Magnetic moments of K6Mn7O14 (R-3)

The starting structure is that of Na6Ni7O14 (R-3), with Ni replaced by Mn, and Na replaced by K.

Method
VASP relaxed the atoms and the lattice in PBE+U, with PBE PAW potentials (O, K_sv, Mn_pv), a 520 eV cutoff, Gaussian smearing of 0.05 eV, U = 3.9 eV on Mn d and 4×4×4 k-points along the computed cell's own vectors. r2SCAN was run once at that geometry, with no U, from the same starting spins. The spins are collinear and spin–orbit coupling is left out, so no moment has an orbital part. An atom's moment is the part within a sphere round it, so the atoms' moments needn't add up to the cell's. In a test, such moments on V to Ni lay typically 0.2 to 0.4 μB from measured ordered moments. In a test, a search of spin orders like the one below ended with antiparallel spins for three in four known antiferromagnets, and with parallel ones for seven in eight ferromagnets.

Computing times, on virtual CPUs of a shared server
Method | k-points | Work | Runs | Total CPU time
PBE+U (VASP) | 4×4×4 | 1 cell of 27 atoms, relaxed | 4 | 3.7 h
r2SCAN (VASP) | 4×4×4 | 1 cell of 27 atoms, fixed geometry | 1 | 1.7 h
A total includes any relaxation, mostly from another method's geometry, and further runs for band edges, spin states, other properties or references, whose cells and meshes can differ.

The PBE+U formation energy is against the pure elements, each relaxed by the same method but with no U on Mn. It includes the fitted corrections of Wang et al. (2021) that the Materials Project uses: −0.687 eV for each O and −1.668 eV for each Mn. In a test on known compounds, such values lay typically 0.05 eV per atom from measured enthalpies, and over 0.18 in one case of ten. It doesn't show whether the crystal is stable against other compounds.

Structure
The crystal is trigonal, R-3 (No. 148, hexagonal axes), with a = 8.288 Å, c = 18.263 Å. These and the sites are of the conventional cell, and the computed one has 27 atoms.

Element | Site | Position | Spin moment in PBE+U (μB) | Spin moment in r2SCAN (μB)
O | 18f | 0.2515, 0.0359, 0.1124 | −0.05 | 0.01
O | 18f | 0.2103, 0.0220, 0.5589 | −0.04 | 0.04
O | 6c | 0, 0, 0.2185 | −0.07 | −0.02
K | 18f | 0.2520, 0.0534, 0.3284 | 0.00 | 0.00
Mn | 18f | 0.1860, 0.2438, 0.1640 | 3.95 | 3.81
Mn | 3b | 0, 0, 1/2 | 3.28 | 3.05

Results
Net spin moment of the 27-atom cell: PBE+U gives 27.00 μB, r2SCAN gives 27.00 μB
Formation energy: PBE+U gives −1.905 eV/atom
Volume: PBE+U gives 13.41 Å³ per atom

In PBE+U the state given has parallel spins, and a gap at the computed k-points. Its spins started with sizes of 5 μB on Mn. The crystal was first relaxed from a start with parallel spins, and two other patterns of signs were then tried at that geometry. The first state is the one given. The nearest other had antiparallel spins that don't cancel, with a net moment of 3.00 μB for this cell, and lay 25 meV per atom of Mn above it. An order that wasn't tried may lie lower. The relaxation kept the symmetry of the atoms and their starting spins. Any distortions of under 0.02 Å were then averaged out.